Relaxed structures: MoFe3

Superlattices of MoFe3 and WFe3 were built with (001) interfaces. Each has n planes of Mo and then n of W, and n was varied. Indices refer to the conventional cell of the ordered crystal (Cmcm). On the cubic axes of the simpler crystal in which Fe and Mo aren't told apart, (001) is of the type {110}. Each stands free: its atoms and lattice relaxed, so the two kinds of layer share one in-plane lattice. The two pure crystals are given unstrained, in the same structure.

MoFe3 (Cmcm), spin-polarized, relaxed in r2SCAN (VASP) (doubtful):
{"group": "Cmcm", "cell": {"a": 5.916, "b": 8.292, "c": 4.117}, "sites": [["Fe", "4c", 0, 0.3765, 0.25], ["Fe", "8g", 0.243, 0.3757, 0.75], ["Mo", "4c", 0, 0.1277, 0.75]]}

MoWFe6 (Amm2), 1 + 1 superlattice, spin-polarized, relaxed in PBEsol (VASP):
{"group": "Amm2", "cell": {"a": 4.119, "b": 5.64, "c": 8.206}, "sites": [["Fe", "2a", 0, 0, 0.3718], ["Fe", "2b", 0.5, 0, 0.6279], ["Fe", "4d", 0, 0.2447, 0.6176], ["Fe", "4e", 0.5, 0.2452, 0.3824], ["Mo", "2a", 0, 0, 0.8657], ["W", "2b", 0.5, 0, 0.1345]]}

MoWFe6 (C2/m), 2 + 2 superlattice, spin-polarized, relaxed in PBEsol (VASP):
{"group": "C2/m", "cell": {"a": 8.21, "b": 5.638, "c": 8.237, "beta": 90.01}, "sites": [["Fe", "4i", 0.1275, 0.5, 0.625], ["Fe", "4i", 0.1282, 0.5, 0.125], ["Fe", "8j", 0.1175, 0.2554, 0.8749], ["Fe", "8j", 0.1179, 0.2546, 0.3751], ["Mo", "4i", 0.1346, 0, 0.1245], ["W", "4i", 0.1341, 0, 0.6255]]}

WFe3 (Cmcm), spin-polarized, relaxed in PBEsol (VASP):
{"group": "Cmcm", "cell": {"a": 5.638, "b": 8.222, "c": 4.126}, "sites": [["Fe", "4c", 0, 0.3717, 0.25], ["Fe", "8g", 0.245, 0.3822, 0.75], ["W", "4c", 0, 0.1339, 0.75]]}
